Relaxed structures: Ga2AlAs3

Biaxial strain was applied to Ga2AlAs3 in the (001) plane. Positive strain is tensile. The atoms and the rest of the lattice relaxed, so that the only stress is the imposed one.

Ga2AlAs3 (Imm2), -1.5% biaxial strain in the (001) plane, relaxed in r2SCAN:
{"group": "Imm2", "cell": {"a": 3.954, "b": 11.851, "c": 5.741}, "sites": [["Al", "2b", 0, 0.5, 0.0009], ["As", "2a", 0, 0, 0.7503], ["As", "4d", 0, 0.3335, 0.7497], ["Ga", "4d", 0, 0.167, 0.9997]]}

Ga2AlAs3 (Imm2), -0.75% biaxial strain in the (001) plane, relaxed in r2SCAN:
{"group": "Imm2", "cell": {"a": 3.984, "b": 11.941, "c": 5.703}, "sites": [["Al", "2b", 0, 0.5, 0.0009], ["As", "2a", 0, 0, 0.7501], ["As", "4d", 0, 0.3335, 0.7498], ["Ga", "4d", 0, 0.1669, 0.9997]]}

Ga2AlAs3 (Imm2), +0.75% biaxial strain in the (001) plane, relaxed in r2SCAN:
{"group": "Imm2", "cell": {"a": 4.044, "b": 12.122, "c": 5.628}, "sites": [["Al", "2b", 0, 0.5, 0.0008], ["As", "2a", 0, 0, 0.7496], ["As", "4d", 0, 0.3334, 0.75], ["Ga", "4d", 0, 0.1668, 0.9998]]}

Ga2AlAs3 (Imm2), +1.5% biaxial strain in the (001) plane, relaxed in r2SCAN:
{"group": "Imm2", "cell": {"a": 4.074, "b": 12.212, "c": 5.589}, "sites": [["Al", "2b", 0, 0.5, 0.0007], ["As", "2a", 0, 0, 0.7493], ["As", "4d", 0, 0.3334, 0.7501], ["Ga", "4d", 0, 0.1668, 0.9998]]}

Ga2AlAs3 (Imm2), +1.5% biaxial strain in the (001) plane, other dimensions held, relaxed in r2SCAN:
{"group": "Imm2", "cell": {"a": 4.074, "b": 12.212, "c": 5.666}, "sites": [["Al", "2b", 0, 0.5, 0.0008], ["As", "2a", 0, 0, 0.7495], ["As", "4d", 0, 0.3334, 0.7501], ["Ga", "4d", 0, 0.1668, 0.9998]]}
